Computed properties of Mg3CdSc6Ag2 (I4mm)

Mg3CdSc6Ag2 was modelled from Mg2Sc3Ag (P4/mmm) by replacing 25% of the Mg by Cd in an ordered pattern.

The geometry is from r2SCAN (500 eV cutoff) under symmetry constraints. Values from PBEsol and the machine-learned potential MACE-MPA-0 follow a separate relaxation.

Computing times, on virtual CPUs of a shared AMD EPYC server
Method | k-points | One run
r2SCAN | 7×7×7 | 2.5 min on 1 CPU
PBEsol | 7×7×7 | 1.7 min on 1 CPU
MACE-MPA-0 | n/a | under 1 s on 1 CPU
One run is the wall time to compute the 12-atom cell from scratch, at fixed geometry with those k-points, plus any analysis of its bands, orbitals and charges, which differs between methods.

The density of states is a broadened average over interpolated bands, and can be 20% or more from the value at the Fermi level itself.

data_Mg3CdSc6Ag2
_symmetry_space_group_name_H-M 'I4mm'
_symmetry_Int_Tables_number 107
_cell_length_a 4.938
_cell_length_b 4.938
_cell_length_c 21.432
_cell_angle_alpha 90
_cell_angle_beta 90
_cell_angle_gamma 90
loop_
_atom_site_label
_atom_site_fract_x
_atom_site_fract_y
_atom_site_fract_z
Cd1 0 0 0.0839
Mg1 0 0 0.5856
Mg2 0 0 0.415
Mg3 0 0 0.9146
Sc1 0 0.5 0.0009
Sc2 0 0.5 0.1727
Sc3 0 0.5 0.3266
Ag1 0 0 0.2522
Ag2 0 0 0.7484

Property | r2SCAN | PBEsol | MACE-MPA-0
Formation energy (eV/atom) | −0.182 | −0.173 | −0.159
Volume per atom (Å³) | 21.77 | 21.13 | 21.99
Bulk modulus (GPa) | 64 | 64 | 57
Density of states within 0.4 eV of E_F (states/eV per atom) | 0.90 | 1.05 | n/a
Shear modulus (GPa) | 36 | 33 | 30
Debye temperature from elasticity (K) | 345 | 329 | 316

It has no band gap in r2SCAN, and the states at the Fermi level are mainly Sc d.

At 0 K, PBEsol finds no imaginary vibration at the zone centre. Its r2SCAN energy of mixing from Mg2Sc3Ag and Cd2Sc3Ag in the P4/mmm structure is −3 meV/atom.